Relaxed structures: CuAl3

Films of CuAl3 with (11-20) faces were cut to different thicknesses. Each has the bulk's composition, and bare surfaces. Indices refer to the conventional cell of the ordered crystal (R-3m). On the cubic axes of the simpler crystal in which Al and Cu aren't told apart, (11-20) is of the type {110}. The in-plane lattice was held at the bulk's, and all atoms relaxed.

The (11-20) surface of CuAl3 (R-3m), 4.3 Å film, relaxed in PBE (Quantum ESPRESSO):
12
Lattice="8.869 -0.0015 0 -0.9033 4.8209 0 0 0 15.8343" pbc="T T F"
Al 2.115 1.225 6.452
Al -0.452 2.41 6.453
Al 5.85 3.594 6.452
Cu 4.434 -0.001 6.66
Al 0 0 7.917
Al 6.308 1.207 7.917
Cu 3.983 2.41 7.917
Al 1.658 3.612 7.917
Cu 4.434 -0.001 9.174
Al 2.115 1.225 9.382
Al -0.452 2.41 9.381
Al 5.85 3.594 9.382

The (11-20) surface of CuAl3 (R-3m), 5.7 Å film, relaxed in PBE (Quantum ESPRESSO):
16
Lattice="8.869 -0.0015 0 -0.9033 4.8209 0 0 0 17.2514" pbc="T T F"
Al 2.105 1.212 6.519
Al -0.452 2.41 6.5
Al 5.861 3.607 6.519
Cu 4.434 -0.001 6.817
Cu 3.983 2.41 7.736
Al 0 0 7.88
Al 6.303 1.218 7.892
Al 1.663 3.601 7.892
Al 2.114 1.191 9.359
Al -0.452 2.41 9.371
Al 5.851 3.629 9.359
Cu 4.434 -0.001 9.515
Cu 3.983 2.41 10.434
Al 6.313 1.197 10.732
Al 1.653 3.623 10.732
Al 0 0 10.751

The (11-20) surface of CuAl3 (R-3m), 7.1 Å film, relaxed in PBE (Quantum ESPRESSO):
20
Lattice="8.869 -0.0015 0 -0.9033 4.8209 0 0 0 18.6686" pbc="T T F"
Al 2.136 1.158 6.532
Al 5.829 3.662 6.532
Al -0.452 2.41 6.552
Cu 4.434 -0.001 6.772
Al 0 0 7.922
Al 6.298 1.224 7.903
Cu 3.983 2.41 7.864
Al 1.667 3.596 7.903
Cu 4.434 -0.001 9.334
Al 2.147 1.202 9.334
Al -0.452 2.41 9.334
Al 5.819 3.618 9.334
Al 0 0 10.746
Al 6.298 1.224 10.766
Cu 3.983 2.41 10.804
Al 1.667 3.596 10.766
Cu 4.434 -0.001 11.897
Al 2.136 1.158 12.137
Al -0.452 2.41 12.117
Al 5.829 3.662 12.137

The (11-20) surface of CuAl3 (R-3m), 8.5 Å film, relaxed in PBE (Quantum ESPRESSO):
24
Lattice="8.869 -0.0015 0 -0.9033 4.8209 0 0 0 20.0857" pbc="T T F"
Al 2.17 1.15 6.576
Al -0.452 2.41 6.596
Al 5.795 3.67 6.576
Cu 4.434 -0.001 6.801
Al 0 0 7.907
Al 6.273 1.242 7.893
Cu 3.983 2.41 7.913
Al 1.692 3.577 7.893
Cu 4.434 -0.001 9.405
Al 2.149 1.184 9.358
Al -0.452 2.41 9.371
Al 5.817 3.635 9.358
Al 0 0 10.715
Al 6.269 1.225 10.728
Cu 3.983 2.41 10.681
Al 1.697 3.595 10.728
Cu 4.434 -0.001 12.173
Al 2.144 1.167 12.193
Al -0.452 2.41 12.179
Al 5.822 3.653 12.193
Cu 3.983 2.41 13.285
Al 0 0 13.49
Al 6.247 1.259 13.51
Al 1.719 3.56 13.51
